Relaxed structures: AlNbN2Br2

Biaxial strain was applied to AlNbN2Br2 in the (100) plane. Positive strain is tensile. Indices refer to the conventional cell of the ordered crystal (Pm). The atoms and the rest of the lattice relaxed, so that the only stress is the imposed one.

AlNbN2Br2 (Pm), -0.5% biaxial strain in the (100) plane, relaxed in PBE+D3(BJ) (VASP):
{"group": "Pm", "cell": {"a": 5.634, "b": 3.244, "c": 5.637, "beta": 93.36}, "sites": [["Al", "1b", 0.5031, 0.5, 0.9071], ["Br", "1a", 0.6658, 0, 0.2574], ["Br", "1b", 0.1674, 0.5, 0.2799], ["N", "1a", 0.326, 0, 0.8212], ["N", "1b", 0.8302, 0.5, 0.8126], ["Nb", "1a", 0.0076, 0, 0.9218]]}

AlNbN2Br2 (Pm), +0.5% biaxial strain in the (100) plane, relaxed in PBE+D3(BJ) (VASP):
{"group": "Pm", "cell": {"a": 5.631, "b": 3.277, "c": 5.688, "beta": 96.09}, "sites": [["Al", "1b", 0.9068, 0.5, 0.4995], ["Br", "1a", 0.2565, 0, 0.6768], ["Br", "1b", 0.2801, 0.5, 0.1785], ["N", "1a", 0.8226, 0, 0.3175], ["N", "1b", 0.8141, 0.5, 0.8232], ["Nb", "1a", 0.9199, 0, 0.0045]]}

AlNbN2Br2 (Pm), +1% biaxial strain in the (100) plane, relaxed in PBE+D3(BJ) (VASP):
{"group": "Pm", "cell": {"a": 5.611, "b": 3.293, "c": 5.72, "beta": 95.23}, "sites": [["Al", "1b", 0.9064, 0.5, 0.501], ["Br", "1a", 0.2564, 0, 0.6728], ["Br", "1b", 0.2798, 0.5, 0.1739], ["N", "1a", 0.823, 0, 0.3197], ["N", "1b", 0.8151, 0.5, 0.8267], ["Nb", "1a", 0.9193, 0, 0.0059]]}

AlNbN2Br2 (Pm), +1% biaxial strain in the (100) plane, other dimensions held, relaxed in PBE+D3(BJ) (VASP):
{"group": "Pm", "cell": {"a": 5.633, "b": 3.293, "c": 5.72, "beta": 95.04}, "sites": [["Al", "1b", 0.9067, 0.5, 0.5014], ["Br", "1a", 0.2554, 0, 0.6719], ["Br", "1b", 0.2788, 0.5, 0.1729], ["N", "1a", 0.8236, 0, 0.3202], ["N", "1b", 0.8158, 0.5, 0.8274], ["Nb", "1a", 0.9197, 0, 0.0062]]}
